Relaxed structures: BaAgO2

In BaAgO2, a fraction x of the O atoms was replaced by S. Every composition used one cell of 8 atoms with 4 of these sites, and the atoms and the lattice relaxed.

BaAgO2 (P4/mmm), relaxed in r2SCAN-L (VASP):
{"group": "P4/mmm", "cell": {"a": 4.291, "c": 3.656}, "sites": [["Ag", "1a", 0, 0, 0], ["Ba", "1d", 0.5, 0.5, 0.5], ["O", "2f", 0, 0.5, 0]]}

BaAgO2 (P4/mmm), relaxed in HSE06 (our DFT code):
{"group": "P4/mmm", "cell": {"a": 4.268, "c": 3.671}, "sites": [["Ag", "1a", 0, 0, 0], ["Ba", "1d", 0.5, 0.5, 0.5], ["O", "2f", 0, 0.5, 0]]}

BaAgO2 (P4/mmm), relaxed in HSEsol (our DFT code):
{"group": "P4/mmm", "cell": {"a": 4.218, "c": 3.621}, "sites": [["Ag", "1a", 0, 0, 0], ["Ba", "1d", 0.5, 0.5, 0.5], ["O", "2f", 0, 0.5, 0]]}

Ba2Ag2SO3 (Fmmm), unstable to distortion according to a learned potential, relaxed in PBEsol (our DFT code):
{"group": "Fmmm", "cell": {"a": 7.661, "b": 8.781, "c": 8.909}, "sites": [["Ag", "8h", 0, 0.2354, 0], ["Ba", "8d", 0.25, 0, 0.25], ["O", "4a", 0, 0, 0], ["O", "8c", 0, 0.25, 0.25], ["S", "4b", 0, 0, 0.5]]}

Ba2Ag2SO3 (Fmmm), unstable to distortion according to a learned potential, relaxed in HSE06 (our DFT code):
{"group": "Fmmm", "cell": {"a": 7.743, "b": 8.868, "c": 9.006}, "sites": [["Ag", "8h", 0, 0.235, 0], ["Ba", "8d", 0.25, 0, 0.25], ["O", "4a", 0, 0, 0], ["O", "8c", 0, 0.25, 0.25], ["S", "4b", 0, 0, 0.5]]}

Ba2Ag2SO3 (Fmmm), unstable to distortion according to a learned potential, relaxed in HSEsol (our DFT code):
{"group": "Fmmm", "cell": {"a": 7.645, "b": 8.763, "c": 8.891}, "sites": [["Ag", "8h", 0, 0.2351, 0], ["Ba", "8d", 0.25, 0, 0.25], ["O", "4a", 0, 0, 0], ["O", "8c", 0, 0.25, 0.25], ["S", "4b", 0, 0, 0.5]]}

BaAgSO (Pmmm), relaxed in r2SCAN (our DFT code):
{"group": "Pmmm", "cell": {"a": 4.076, "b": 4.595, "c": 4.72}, "sites": [["Ag", "1a", 0, 0, 0], ["Ba", "1h", 0.5, 0.5, 0.5], ["O", "1e", 0, 0.5, 0], ["S", "1c", 0, 0, 0.5]]}

BaAgSO (Pmmm), relaxed in PBEsol (our DFT code):
{"group": "Pmmm", "cell": {"a": 4.025, "b": 4.545, "c": 4.662}, "sites": [["Ag", "1a", 0, 0, 0], ["Ba", "1h", 0.5, 0.5, 0.5], ["O", "1e", 0, 0.5, 0], ["S", "1c", 0, 0, 0.5]]}

BaAgSO (Pmmm), relaxed in LDA (VASP):
{"group": "Pmmm", "cell": {"a": 3.969, "b": 4.506, "c": 4.605}, "sites": [["Ag", "1a", 0, 0, 0], ["Ba", "1h", 0.5, 0.5, 0.5], ["O", "1e", 0, 0.5, 0], ["S", "1c", 0, 0, 0.5]]}

BaAgSO (Pmmm), relaxed in r2SCAN-L (VASP):
{"group": "Pmmm", "cell": {"a": 4.042, "b": 4.618, "c": 4.735}, "sites": [["Ag", "1a", 0, 0, 0], ["Ba", "1h", 0.5, 0.5, 0.5], ["O", "1e", 0, 0.5, 0], ["S", "1c", 0, 0, 0.5]]}

BaAgSO (Pmmm), relaxed in HSE06 (our DFT code):
{"group": "Pmmm", "cell": {"a": 4.071, "b": 4.596, "c": 4.721}, "sites": [["Ag", "1a", 0, 0, 0], ["Ba", "1h", 0.5, 0.5, 0.5], ["O", "1e", 0, 0.5, 0], ["S", "1c", 0, 0, 0.5]]}

BaAgSO (Pmmm), relaxed in HSEsol (our DFT code):
{"group": "Pmmm", "cell": {"a": 4.022, "b": 4.541, "c": 4.66}, "sites": [["Ag", "1a", 0, 0, 0], ["Ba", "1h", 0.5, 0.5, 0.5], ["O", "1e", 0, 0.5, 0], ["S", "1c", 0, 0, 0.5]]}

Ba2Ag2S3O (Fmmm), unstable to distortion according to a learned potential, relaxed in PBEsol (our DFT code):
{"group": "Fmmm", "cell": {"a": 8.223, "b": 9.374, "c": 9.606}, "sites": [["Ag", "8h", 0, 0.2312, 0], ["Ba", "8d", 0.25, 0, 0.25], ["O", "4a", 0, 0, 0], ["S", "4b", 0, 0, 0.5], ["S", "8c", 0, 0.25, 0.25]]}

Ba2Ag2S3O (Fmmm), unstable to distortion according to a learned potential, relaxed in HSE06 (our DFT code):
{"group": "Fmmm", "cell": {"a": 8.316, "b": 9.489, "c": 9.742}, "sites": [["Ag", "8h", 0, 0.2305, 0], ["Ba", "8d", 0.25, 0, 0.25], ["O", "4a", 0, 0, 0], ["S", "4b", 0, 0, 0.5], ["S", "8c", 0, 0.25, 0.25]]}

Ba2Ag2S3O (Fmmm), unstable to distortion according to a learned potential, relaxed in HSEsol (our DFT code):
{"group": "Fmmm", "cell": {"a": 8.21, "b": 9.381, "c": 9.612}, "sites": [["Ag", "8h", 0, 0.2306, 0], ["Ba", "8d", 0.25, 0, 0.25], ["O", "4a", 0, 0, 0], ["S", "4b", 0, 0, 0.5], ["S", "8c", 0, 0.25, 0.25]]}

BaAgS2 (P4/mmm), relaxed in r2SCAN (our DFT code):
{"group": "P4/mmm", "cell": {"a": 4.982, "c": 4.216}, "sites": [["Ag", "1a", 0, 0, 0], ["Ba", "1d", 0.5, 0.5, 0.5], ["S", "2f", 0, 0.5, 0]]}

BaAgS2 (P4/mmm), relaxed in PBEsol (our DFT code):
{"group": "P4/mmm", "cell": {"a": 4.909, "c": 4.155}, "sites": [["Ag", "1a", 0, 0, 0], ["Ba", "1d", 0.5, 0.5, 0.5], ["S", "2f", 0, 0.5, 0]]}

BaAgS2 (P4/mmm), relaxed in LDA (VASP):
{"group": "P4/mmm", "cell": {"a": 4.861, "c": 4.107}, "sites": [["Ag", "1a", 0, 0, 0], ["Ba", "1d", 0.5, 0.5, 0.5], ["S", "2f", 0, 0.5, 0]]}

BaAgS2 (P4/mmm), relaxed in r2SCAN-L (VASP):
{"group": "P4/mmm", "cell": {"a": 4.992, "c": 4.182}, "sites": [["Ag", "1a", 0, 0, 0], ["Ba", "1d", 0.5, 0.5, 0.5], ["S", "2f", 0, 0.5, 0]]}

BaAgS2 (P4/mmm), relaxed in HSE06 (our DFT code):
{"group": "P4/mmm", "cell": {"a": 4.978, "c": 4.209}, "sites": [["Ag", "1a", 0, 0, 0], ["Ba", "1d", 0.5, 0.5, 0.5], ["S", "2f", 0, 0.5, 0]]}

BaAgS2 (P4/mmm), relaxed in HSEsol (our DFT code):
{"group": "P4/mmm", "cell": {"a": 4.918, "c": 4.15}, "sites": [["Ag", "1a", 0, 0, 0], ["Ba", "1d", 0.5, 0.5, 0.5], ["S", "2f", 0, 0.5, 0]]}
